Relaxed structures: MgFeIr2

In MgFeIr2, one Fe atom in 8 was replaced by Mn, Co or Ru. All runs used one cell of 32 atoms, in which the atoms and the lattice relaxed.

MgFeIr2 (P4/mmm), spin-polarized, relaxed in MS1 (VASP):
{"group": "P4/mmm", "cell": {"a": 2.775, "c": 7.222}, "sites": [["Fe", "1b", 0, 0, 0.5], ["Ir", "2h", 0.5, 0.5, 0.2775], ["Mg", "1a", 0, 0, 0]]}

Mn substituting for Fe in MgFeIr2 (P4/mmm), 1 in 8, spin-polarized, relaxed in PBEsol (our DFT code):
{"group": "I4/mmm", "cell": {"a": 7.754, "c": 14.681}, "sites": [["Fe", "2b", 0, 0, 0.5], ["Fe", "4c", 0, 0.5, 0], ["Fe", "8h", 0.2493, 0.2493, 0], ["Ir", "16n", 0, 0.25, 0.3886], ["Ir", "16n", 0, 0.2504, 0.1118], ["Mg", "4d", 0, 0.5, 0.25], ["Mg", "4e", 0, 0, 0.25], ["Mg", "8f", 0.25, 0.25, 0.25], ["Mn", "2a", 0, 0, 0]]}

Mn substituting for Fe in MgFeIr2 (P4/mmm), 1 in 8, spin-polarized, relaxed in r2SCAN (our DFT code) (doubtful):
{"group": "I4/mmm", "cell": {"a": 8.066, "c": 13.957}, "sites": [["Fe", "2b", 0, 0, 0.5], ["Fe", "4c", 0, 0.5, 0], ["Fe", "8h", 0.2492, 0.2492, 0], ["Ir", "16n", 0, 0.2504, 0.1157], ["Ir", "16n", 0, 0.2505, 0.3853], ["Mg", "4d", 0, 0.5, 0.25], ["Mg", "4e", 0, 0, 0.2502], ["Mg", "8f", 0.25, 0.25, 0.25], ["Mn", "2a", 0, 0, 0]]}

Co substituting for Fe in MgFeIr2 (P4/mmm), 1 in 8, spin-polarized, relaxed in PBEsol (our DFT code) (doubtful):
{"group": "I4/mmm", "cell": {"a": 7.737, "c": 14.71}, "sites": [["Co", "2a", 0, 0, 0], ["Fe", "2b", 0, 0, 0.5], ["Fe", "4c", 0, 0.5, 0], ["Fe", "8h", 0.2483, 0.2483, 0], ["Ir", "16n", 0, 0.2494, 0.1115], ["Ir", "16n", 0, 0.2506, 0.3887], ["Mg", "4d", 0, 0.5, 0.25], ["Mg", "4e", 0, 0, 0.2505], ["Mg", "8f", 0.25, 0.25, 0.25]]}

Ru substituting for Fe in MgFeIr2 (P4/mmm), 1 in 8, spin-polarized, relaxed in PBEsol (our DFT code):
{"group": "I4/mmm", "cell": {"a": 7.748, "c": 14.793}, "sites": [["Fe", "2b", 0, 0, 0.5], ["Fe", "4c", 0, 0.5, 0], ["Fe", "8h", 0.2468, 0.2468, 0], ["Ir", "16n", 0, 0.2501, 0.3893], ["Ir", "16n", 0, 0.2542, 0.1139], ["Mg", "4d", 0, 0.5, 0.25], ["Mg", "4e", 0, 0, 0.2506], ["Mg", "8f", 0.25, 0.25, 0.25], ["Ru", "2a", 0, 0, 0]]}

Ru substituting for Fe in MgFeIr2 (P4/mmm), 1 in 8, spin-polarized, relaxed in r2SCAN (our DFT code) (doubtful):
{"group": "I4/mmm", "cell": {"a": 7.992, "c": 14.291}, "sites": [["Fe", "2b", 0, 0, 0.5], ["Fe", "4c", 0, 0.5, 0], ["Fe", "8h", 0.2472, 0.2472, 0], ["Ir", "16n", 0, 0.251, 0.3862], ["Ir", "16n", 0, 0.2526, 0.1166], ["Mg", "4d", 0, 0.5, 0.25], ["Mg", "4e", 0, 0, 0.251], ["Mg", "8f", 0.25, 0.25, 0.25], ["Ru", "2a", 0, 0, 0]]}

Ru substituting for Fe in MgFeIr2 (P4/mmm), 1 in 8, spin-polarized, relaxed in MS1 (VASP) (doubtful):
{"group": "I4/mmm", "cell": {"a": 7.825, "c": 14.612}, "sites": [["Fe", "2b", 0, 0, 0.5], ["Fe", "4c", 0, 0.5, 0], ["Fe", "8h", 0.2472, 0.2472, 0], ["Ir", "16n", 0, 0.2505, 0.3894], ["Ir", "16n", 0, 0.2543, 0.1139], ["Mg", "4d", 0, 0.5, 0.25], ["Mg", "4e", 0, 0, 0.2505], ["Mg", "8f", 0.25, 0.25, 0.25], ["Ru", "2a", 0, 0, 0]]}
